Relaxed structures: SnSSe

Sheets with different numbers of (100) layers were taken from layered SnSSe, stacked as in the bulk. Indices refer to the conventional cell of the ordered crystal (P21/m). On the hexagonal axes of the simpler crystal in which S and Se aren't told apart, (100) is of the type {0001}. Each sheet stands free in vacuum, and its atoms and in-plane lattice relaxed.

A sheet of SnSSe (P21/m), 1 layer, relaxed in PBE+D3(BJ) (GPAW):
6
Lattice="3.7424 0 0 0 6.4647 0 0 0 16.2114" pbc="T T F"
Se 2.807 0.538 6.484
S 0.936 3.767 6.645
Sn 0.936 1.637 8.109
Sn 2.807 4.827 8.103
S 2.807 2.697 9.566
Se 0.936 5.927 9.728

A sheet of SnSSe (P21/m), 2 layers, relaxed in PBE+D3(BJ) (GPAW):
12
Lattice="3.7464 0 0 0 6.4725 0 0 0 22.1362" pbc="T T F"
Se 2.81 0.545 6.473
S 0.937 3.759 6.625
Sn 0.937 1.638 8.104
Sn 2.81 4.828 8.071
S 2.81 2.708 9.553
Se 0.937 5.92 9.7
Se 2.81 0.606 12.437
S 0.937 3.818 12.583
Sn 2.81 4.888 14.032
Sn 0.937 1.698 14.065
S 2.81 2.767 15.512
Se 0.937 5.981 15.664
